Relaxed structures: LiNbS2

Hydrostatic pressure was applied to LiNbS2. The atoms and the lattice relaxed at each pressure.

LiNbS2 (P63/mmc), relaxed in PBE (VASP):
{"group": "P6_3/mmc", "cell": {"a": 3.371, "c": 12.913}, "sites": [["Li", "2a", 0, 0, 0], ["Nb", "2b", 0, 0, 0.25], ["S", "4f", "1/3", "2/3", 0.1281]]}

LiNbS2 (P63/mmc), at 2 GPa, relaxed in PBE (VASP):
{"group": "P6_3/mmc", "cell": {"a": 3.35, "c": 12.772}, "sites": [["Li", "2a", 0, 0, 0], ["Nb", "2b", 0, 0, 0.25], ["S", "4f", "1/3", "2/3", 0.1268]]}

LiNbS2 (P63/mmc), at 4 GPa, relaxed in PBE (VASP):
{"group": "P6_3/mmc", "cell": {"a": 3.331, "c": 12.648}, "sites": [["Li", "2a", 0, 0, 0], ["Nb", "2b", 0, 0, 0.25], ["S", "4f", "1/3", "2/3", 0.1256]]}

LiNbS2 (P63/mmc), at 8 GPa, relaxed in PBE (VASP):
{"group": "P6_3/mmc", "cell": {"a": 3.296, "c": 12.435}, "sites": [["Li", "2a", 0, 0, 0], ["Nb", "2b", 0, 0, 0.25], ["S", "4f", "1/3", "2/3", 0.1235]]}
